Relaxed structures: CrSi2

Biaxial strain was applied to CrSi2 in the (0001) plane. Positive strain is tensile. The atoms and the rest of the lattice relaxed, so that the only stress is the imposed one.

CrSi2 (P6422), relaxed in PBE (GPAW):
{"group": "P6_422", "cell": {"a": 4.413, "c": 6.372}, "sites": [["Cr", "3c", 0, 0.5, "1/3"], ["Si", "6i", 0.1662, 0.3324, 0]]}

CrSi2 (P6422), -0.75% biaxial strain in the (0001) plane, relaxed in PBE (GPAW):
{"group": "P6_422", "cell": {"a": 4.38, "c": 6.397}, "sites": [["Cr", "3c", 0, 0.5, "1/3"], ["Si", "6i", 0.1661, 0.3323, 0]]}

CrSi2 (P6422), -0.75% biaxial strain in the (0001) plane, relaxed in PBEsol (VASP):
{"group": "P6_422", "cell": {"a": 4.337, "c": 6.346}, "sites": [["Cr", "3c", 0, 0.5, "1/3"], ["Si", "6i", 0.1664, 0.3327, 0]]}

CrSi2 (P6422), -0.75% biaxial strain in the (0001) plane, relaxed in r2SCAN (VASP):
{"group": "P6_422", "cell": {"a": 4.334, "c": 6.34}, "sites": [["Cr", "3c", 0, 0.5, "1/3"], ["Si", "6i", 0.1661, 0.3322, 0]]}

CrSi2 (P6422), -0.75% biaxial strain in the (0001) plane, relaxed in LDA (CP2K):
{"group": "P6_422", "cell": {"a": 4.293, "c": 6.286}, "sites": [["Cr", "3c", 0, 0.5, "1/3"], ["Si", "6i", 0.1665, 0.3329, 0]]}

CrSi2 (P6422), -1.5% biaxial strain in the (0001) plane, relaxed in PBE (GPAW):
{"group": "P6_422", "cell": {"a": 4.347, "c": 6.423}, "sites": [["Cr", "3c", 0, 0.5, "1/3"], ["Si", "6i", 0.1661, 0.3322, 0]]}

CrSi2 (P6422), -1.5% biaxial strain in the (0001) plane, relaxed in PBEsol (VASP):
{"group": "P6_422", "cell": {"a": 4.304, "c": 6.371}, "sites": [["Cr", "3c", 0, 0.5, "1/3"], ["Si", "6i", 0.1663, 0.3326, 0]]}

CrSi2 (P6422), -1.5% biaxial strain in the (0001) plane, relaxed in r2SCAN (VASP):
{"group": "P6_422", "cell": {"a": 4.301, "c": 6.366}, "sites": [["Cr", "3c", 0, 0.5, "1/3"], ["Si", "6i", 0.1661, 0.3321, 0]]}

CrSi2 (P6422), -1.5% biaxial strain in the (0001) plane, relaxed in LDA (CP2K):
{"group": "P6_422", "cell": {"a": 4.261, "c": 6.312}, "sites": [["Cr", "3c", 0, 0.5, "1/3"], ["Si", "6i", 0.1664, 0.3328, 0]]}

CrSi2 (P6422), -2.25% biaxial strain in the (0001) plane, relaxed in PBE (GPAW):
{"group": "P6_422", "cell": {"a": 4.314, "c": 6.45}, "sites": [["Cr", "3c", 0, 0.5, "1/3"], ["Si", "6i", 0.1661, 0.3321, 0]]}

CrSi2 (P6422), -2.25% biaxial strain in the (0001) plane, relaxed in PBEsol (VASP):
{"group": "P6_422", "cell": {"a": 4.271, "c": 6.398}, "sites": [["Cr", "3c", 0, 0.5, "1/3"], ["Si", "6i", 0.1663, 0.3325, 0]]}

CrSi2 (P6422), -2.25% biaxial strain in the (0001) plane, relaxed in r2SCAN (VASP):
{"group": "P6_422", "cell": {"a": 4.268, "c": 6.392}, "sites": [["Cr", "3c", 0, 0.5, "1/3"], ["Si", "6i", 0.166, 0.3321, 0]]}

CrSi2 (P6422), -2.25% biaxial strain in the (0001) plane, relaxed in LDA (CP2K):
{"group": "P6_422", "cell": {"a": 4.228, "c": 6.339}, "sites": [["Cr", "3c", 0, 0.5, "1/3"], ["Si", "6i", 0.1663, 0.3327, 0]]}

CrSi2 (P6422), -2.25% biaxial strain in the (0001) plane, other dimensions held, relaxed in PBE (GPAW):
{"group": "P6_422", "cell": {"a": 4.314, "c": 6.372}, "sites": [["Cr", "3c", 0, 0.5, "1/3"], ["Si", "6i", 0.1661, 0.3323, 0]]}

CrSi2 (P6422), -2.25% biaxial strain in the (0001) plane, other dimensions held, relaxed in PBEsol (VASP):
{"group": "P6_422", "cell": {"a": 4.271, "c": 6.321}, "sites": [["Cr", "3c", 0, 0.5, "1/3"], ["Si", "6i", 0.1663, 0.3327, 0]]}

CrSi2 (P6422), -2.25% biaxial strain in the (0001) plane, other dimensions held, relaxed in r2SCAN (VASP):
{"group": "P6_422", "cell": {"a": 4.268, "c": 6.317}, "sites": [["Cr", "3c", 0, 0.5, "1/3"], ["Si", "6i", 0.1661, 0.3322, 0]]}

CrSi2 (P6422), -2.25% biaxial strain in the (0001) plane, other dimensions held, relaxed in LDA (CP2K):
{"group": "P6_422", "cell": {"a": 4.228, "c": 6.261}, "sites": [["Cr", "3c", 0, 0.5, "1/3"], ["Si", "6i", 0.1664, 0.3328, 0]]}
